Relaxed structures: SnGe2

Biaxial strain was applied to SnGe2 in the (0001) plane. Positive strain is tensile. The atoms and the rest of the lattice relaxed, so that the only stress is the imposed one.

SnGe2 (P-6m2), -1% biaxial strain in the (0001) plane, relaxed in PBE (GPAW):
{"group": "P-6m2", "cell": {"a": 4.229, "c": 21.226}, "sites": [["Ge", "2g", 0, 0, 0.2683], ["Ge", "2h", "1/3", "2/3", 0.1133], ["Ge", "2h", "1/3", "2/3", 0.2316], ["Ge", "2h", "1/3", "2/3", 0.4413], ["Sn", "2g", 0, 0, 0.0675], ["Sn", "2g", 0, 0, 0.3952]]}

SnGe2 (P-6m2), +1% biaxial strain in the (0001) plane, relaxed in PBE (GPAW):
{"group": "P-6m2", "cell": {"a": 4.315, "c": 21.083}, "sites": [["Ge", "2g", 0, 0, 0.2677], ["Ge", "2h", "1/3", "2/3", 0.1122], ["Ge", "2h", "1/3", "2/3", 0.2319], ["Ge", "2h", "1/3", "2/3", 0.4406], ["Sn", "2g", 0, 0, 0.0683], ["Sn", "2g", 0, 0, 0.3961]]}

SnGe2 (P-6m2), +2% biaxial strain in the (0001) plane, relaxed in PBE (GPAW):
{"group": "P-6m2", "cell": {"a": 4.358, "c": 21.027}, "sites": [["Ge", "2g", 0, 0, 0.2676], ["Ge", "2h", "1/3", "2/3", 0.1118], ["Ge", "2h", "1/3", "2/3", 0.232], ["Ge", "2h", "1/3", "2/3", 0.4403], ["Sn", "2g", 0, 0, 0.0685], ["Sn", "2g", 0, 0, 0.3964]]}

SnGe2 (P-6m2), +2% biaxial strain in the (0001) plane, other dimensions held, relaxed in PBE (GPAW):
{"group": "P-6m2", "cell": {"a": 4.358, "c": 21.156}, "sites": [["Ge", "2g", 0, 0, 0.2677], ["Ge", "2h", "1/3", "2/3", 0.112], ["Ge", "2h", "1/3", "2/3", 0.2319], ["Ge", "2h", "1/3", "2/3", 0.4404], ["Sn", "2g", 0, 0, 0.0685], ["Sn", "2g", 0, 0, 0.3963]]}
